In2B5N7 (Cm)

The starting structure is that of BN (F-43m), with 2/7 of the B replaced by In in one ordered arrangement.

How was it computed?
The geometry is from r2SCAN (our DFT code, 500 eV cutoff) under symmetry constraints. Values from the machine-learned potential MACE-MPA-0 and the hybrid HSE06 (our DFT code) follow a separate relaxation.

Computing times, on virtual CPUs of a shared AMD EPYC server
Method | k-points | One run
r2SCAN (our DFT code) | 8×4×8 | 86 s on 1 CPU
r2SCAN (VASP) | 8×4×8 | not given
LAK (VASP) | 8×4×8 | not given
TASK (GPAW) | 8×4×8 | not given
revPBE0 (VASP) | 5×2×5 | not given
HSE06 (VASP) | 5×2×5 | not given
HSE06 (our DFT code) | 5×2×5 | 59 s on 1 CPU
MACE-MPA-0 | n/a | under 1 s on 1 CPU
One run is the wall time to compute the 14-atom cell from scratch, at fixed geometry with those k-points, plus any analysis of its bands, orbitals and charges, which differs between methods. Semilocal runs correct the energies, forces and stresses of HSE06 (VASP) and HSE06 (our DFT code) for a coarse k-mesh, and a single run's time leaves them out.

Where are the atoms?
data_In2B5N7
_symmetry_space_group_name_H-M 'Cm'
_symmetry_Int_Tables_number 8
_cell_length_a 14.081
_cell_length_b 2.709
_cell_length_c 6.617
_cell_angle_alpha 90
_cell_angle_beta 112.45
_cell_angle_gamma 90
loop_
_atom_site_label
_atom_site_fract_x
_atom_site_fract_y
_atom_site_fract_z
B1 0.9609 0 0.0127
B2 0.7731 0 0.1625
B3 0.286 0 0.8324
B4 0.8606 0 0.5724
B5 0.4342 0 0.3319
N1 0.5253 0 0.0207
N2 0.1722 0 0.6766
N3 0.76 0 0.3675
N4 0.2798 0 0.0635
N5 0.8497 0 0.8083
N6 0.4188 0 0.5404
N7 0.9585 0 0.2525
In1 0.5818 0 0.7674
In2 0.1392 0 0.3412

What does the calculation predict?
Property | r2SCAN | MACE-MPA-0 | HSE06
Formation energy (eV/atom) | −0.523 | −0.461 | −0.431

What is known of its stability?
At 0 K, PBEsol in our DFT code finds it unstable against strain.